Relaxed structures: GaAlBAs3

Hydrostatic pressure was applied to GaAlBAs3. The atoms and the lattice relaxed at each pressure.

GaAlBAs3 (P3m1), relaxed in r2SCAN (VASP):
{"group": "P3m1", "cell": {"a": 3.808, "c": 9.463}, "sites": [["Al", "1c", "2/3", "1/3", 0.6767], ["As", "1a", 0, 0, 0.7749], ["As", "1b", "1/3", "2/3", 0.0632], ["As", "1c", "2/3", "1/3", 0.4192], ["B", "1a", 0, 0, 0.9948], ["Ga", "1b", "1/3", "2/3", 0.3212]]}

GaAlBAs3 (P3m1), relaxed in WC (GPAW):
{"group": "P3m1", "cell": {"a": 3.803, "c": 9.495}, "sites": [["Al", "1c", "2/3", "1/3", 0.6768], ["As", "1a", 0, 0, 0.7766], ["As", "1b", "1/3", "2/3", 0.0615], ["As", "1c", "2/3", "1/3", 0.4201], ["B", "1a", 0, 0, 0.9951], ["Ga", "1b", "1/3", "2/3", 0.3199]]}

GaAlBAs3 (P3m1), relaxed in r2SCAN+D3(BJ) (GPAW):
{"group": "P3m1", "cell": {"a": 3.795, "c": 9.444}, "sites": [["Al", "1c", "2/3", "1/3", 0.6767], ["As", "1a", 0, 0, 0.7753], ["As", "1b", "1/3", "2/3", 0.0627], ["As", "1c", "2/3", "1/3", 0.4197], ["B", "1a", 0, 0, 0.9949], ["Ga", "1b", "1/3", "2/3", 0.3207]]}

GaAlBAs3 (P3m1), relaxed in TM (VASP):
{"group": "P3m1", "cell": {"a": 3.783, "c": 9.46}, "sites": [["Al", "1c", "2/3", "1/3", 0.6764], ["As", "1a", 0, 0, 0.7766], ["As", "1b", "1/3", "2/3", 0.0621], ["As", "1c", "2/3", "1/3", 0.4196], ["B", "1a", 0, 0, 0.9959], ["Ga", "1b", "1/3", "2/3", 0.3194]]}

GaAlBAs3 (P3m1), at 2.5 GPa, relaxed in r2SCAN (VASP):
{"group": "P3m1", "cell": {"a": 3.769, "c": 9.394}, "sites": [["Al", "1c", "2/3", "1/3", 0.6761], ["As", "1a", 0, 0, 0.7754], ["As", "1b", "1/3", "2/3", 0.0631], ["As", "1c", "2/3", "1/3", 0.4193], ["B", "1a", 0, 0, 0.9955], ["Ga", "1b", "1/3", "2/3", 0.3205]]}

GaAlBAs3 (P3m1), at 2.5 GPa, relaxed in PBEsol (VASP):
{"group": "P3m1", "cell": {"a": 3.755, "c": 9.404}, "sites": [["Al", "1c", "2/3", "1/3", 0.6757], ["As", "1a", 0, 0, 0.7771], ["As", "1b", "1/3", "2/3", 0.0624], ["As", "1c", "2/3", "1/3", 0.419], ["B", "1a", 0, 0, 0.9966], ["Ga", "1b", "1/3", "2/3", 0.3193]]}

GaAlBAs3 (P3m1), at 2.5 GPa, relaxed in WC (GPAW):
{"group": "P3m1", "cell": {"a": 3.763, "c": 9.428}, "sites": [["Al", "1c", "2/3", "1/3", 0.6763], ["As", "1a", 0, 0, 0.7771], ["As", "1b", "1/3", "2/3", 0.0614], ["As", "1c", "2/3", "1/3", 0.4204], ["B", "1a", 0, 0, 0.9959], ["Ga", "1b", "1/3", "2/3", 0.3191]]}

GaAlBAs3 (P3m1), at 2.5 GPa, relaxed in r2SCAN+D3(BJ) (GPAW):
{"group": "P3m1", "cell": {"a": 3.757, "c": 9.379}, "sites": [["Al", "1c", "2/3", "1/3", 0.6762], ["As", "1a", 0, 0, 0.7757], ["As", "1b", "1/3", "2/3", 0.0626], ["As", "1c", "2/3", "1/3", 0.4199], ["B", "1a", 0, 0, 0.9956], ["Ga", "1b", "1/3", "2/3", 0.32]]}

GaAlBAs3 (P3m1), at 2.5 GPa, relaxed in TM (VASP):
{"group": "P3m1", "cell": {"a": 3.743, "c": 9.399}, "sites": [["Al", "1c", "2/3", "1/3", 0.6756], ["As", "1a", 0, 0, 0.777], ["As", "1b", "1/3", "2/3", 0.062], ["As", "1c", "2/3", "1/3", 0.4198], ["B", "1a", 0, 0, 0.9964], ["Ga", "1b", "1/3", "2/3", 0.319]]}

GaAlBAs3 (P3m1), at 5 GPa, relaxed in r2SCAN (VASP):
{"group": "P3m1", "cell": {"a": 3.735, "c": 9.336}, "sites": [["Al", "1c", "2/3", "1/3", 0.6757], ["As", "1a", 0, 0, 0.7758], ["As", "1b", "1/3", "2/3", 0.063], ["As", "1c", "2/3", "1/3", 0.4195], ["B", "1a", 0, 0, 0.9961], ["Ga", "1b", "1/3", "2/3", 0.3199]]}

GaAlBAs3 (P3m1), at 5 GPa, relaxed in PBEsol (VASP):
{"group": "P3m1", "cell": {"a": 3.719, "c": 9.344}, "sites": [["Al", "1c", "2/3", "1/3", 0.6751], ["As", "1a", 0, 0, 0.7776], ["As", "1b", "1/3", "2/3", 0.0622], ["As", "1c", "2/3", "1/3", 0.4192], ["B", "1a", 0, 0, 0.9973], ["Ga", "1b", "1/3", "2/3", 0.3185]]}

GaAlBAs3 (P3m1), at 5 GPa, relaxed in WC (GPAW):
{"group": "P3m1", "cell": {"a": 3.727, "c": 9.369}, "sites": [["Al", "1c", "2/3", "1/3", 0.6758], ["As", "1a", 0, 0, 0.7775], ["As", "1b", "1/3", "2/3", 0.0612], ["As", "1c", "2/3", "1/3", 0.4206], ["B", "1a", 0, 0, 0.9965], ["Ga", "1b", "1/3", "2/3", 0.3183]]}

GaAlBAs3 (P3m1), at 5 GPa, relaxed in r2SCAN+D3(BJ) (GPAW):
{"group": "P3m1", "cell": {"a": 3.723, "c": 9.323}, "sites": [["Al", "1c", "2/3", "1/3", 0.6757], ["As", "1a", 0, 0, 0.7762], ["As", "1b", "1/3", "2/3", 0.0624], ["As", "1c", "2/3", "1/3", 0.4201], ["B", "1a", 0, 0, 0.9962], ["Ga", "1b", "1/3", "2/3", 0.3193]]}

GaAlBAs3 (P3m1), at 7.5 GPa, relaxed in r2SCAN (VASP):
{"group": "P3m1", "cell": {"a": 3.703, "c": 9.283}, "sites": [["Al", "1c", "2/3", "1/3", 0.6753], ["As", "1a", 0, 0, 0.7763], ["As", "1b", "1/3", "2/3", 0.0628], ["As", "1c", "2/3", "1/3", 0.4197], ["B", "1a", 0, 0, 0.9967], ["Ga", "1b", "1/3", "2/3", 0.3192]]}

GaAlBAs3 (P3m1), at 7.5 GPa, relaxed in PBEsol (VASP):
{"group": "P3m1", "cell": {"a": 3.687, "c": 9.291}, "sites": [["Al", "1c", "2/3", "1/3", 0.6747], ["As", "1a", 0, 0, 0.7781], ["As", "1b", "1/3", "2/3", 0.0621], ["As", "1c", "2/3", "1/3", 0.4193], ["B", "1a", 0, 0, 0.9979], ["Ga", "1b", "1/3", "2/3", 0.3179]]}

GaAlBAs3 (P3m1), at 7.5 GPa, relaxed in WC (GPAW):
{"group": "P3m1", "cell": {"a": 3.694, "c": 9.318}, "sites": [["Al", "1c", "2/3", "1/3", 0.6754], ["As", "1a", 0, 0, 0.778], ["As", "1b", "1/3", "2/3", 0.061], ["As", "1c", "2/3", "1/3", 0.4209], ["B", "1a", 0, 0, 0.9971], ["Ga", "1b", "1/3", "2/3", 0.3176]]}

GaAlBAs3 (P3m1), at 7.5 GPa, relaxed in r2SCAN+D3(BJ) (GPAW):
{"group": "P3m1", "cell": {"a": 3.691, "c": 9.273}, "sites": [["Al", "1c", "2/3", "1/3", 0.6753], ["As", "1a", 0, 0, 0.7767], ["As", "1b", "1/3", "2/3", 0.0622], ["As", "1c", "2/3", "1/3", 0.4204], ["B", "1a", 0, 0, 0.9968], ["Ga", "1b", "1/3", "2/3", 0.3187]]}

GaAlBAs3 (P3m1), at 10 GPa, relaxed in r2SCAN (VASP):
{"group": "P3m1", "cell": {"a": 3.674, "c": 9.235}, "sites": [["Al", "1c", "2/3", "1/3", 0.6749], ["As", "1a", 0, 0, 0.7768], ["As", "1b", "1/3", "2/3", 0.0627], ["As", "1c", "2/3", "1/3", 0.4198], ["B", "1a", 0, 0, 0.9973], ["Ga", "1b", "1/3", "2/3", 0.3186]]}

GaAlBAs3 (P3m1), at 10 GPa, relaxed in PBEsol (VASP):
{"group": "P3m1", "cell": {"a": 3.657, "c": 9.244}, "sites": [["Al", "1c", "2/3", "1/3", 0.6742], ["As", "1a", 0, 0, 0.7786], ["As", "1b", "1/3", "2/3", 0.062], ["As", "1c", "2/3", "1/3", 0.4195], ["B", "1a", 0, 0, 0.9984], ["Ga", "1b", "1/3", "2/3", 0.3172]]}

GaAlBAs3 (P3m1), at 10 GPa, relaxed in WC (GPAW):
{"group": "P3m1", "cell": {"a": 3.664, "c": 9.272}, "sites": [["Al", "1c", "2/3", "1/3", 0.675], ["As", "1a", 0, 0, 0.7785], ["As", "1b", "1/3", "2/3", 0.0608], ["As", "1c", "2/3", "1/3", 0.4212], ["B", "1a", 0, 0, 0.9976], ["Ga", "1b", "1/3", "2/3", 0.3169]]}

GaAlBAs3 (P3m1), at 10 GPa, relaxed in r2SCAN+D3(BJ) (GPAW):
{"group": "P3m1", "cell": {"a": 3.663, "c": 9.228}, "sites": [["Al", "1c", "2/3", "1/3", 0.6749], ["As", "1a", 0, 0, 0.7772], ["As", "1b", "1/3", "2/3", 0.062], ["As", "1c", "2/3", "1/3", 0.4206], ["B", "1a", 0, 0, 0.9973], ["Ga", "1b", "1/3", "2/3", 0.318]]}

GaAlBAs3 (P3m1), at 10 GPa, relaxed in TM (VASP):
{"group": "P3m1", "cell": {"a": 3.643, "c": 9.249}, "sites": [["Al", "1c", "2/3", "1/3", 0.6744], ["As", "1a", 0, 0, 0.7791], ["As", "1b", "1/3", "2/3", 0.0616], ["As", "1c", "2/3", "1/3", 0.4204], ["B", "1a", 0, 0, 0.9986], ["Ga", "1b", "1/3", "2/3", 0.3159]]}
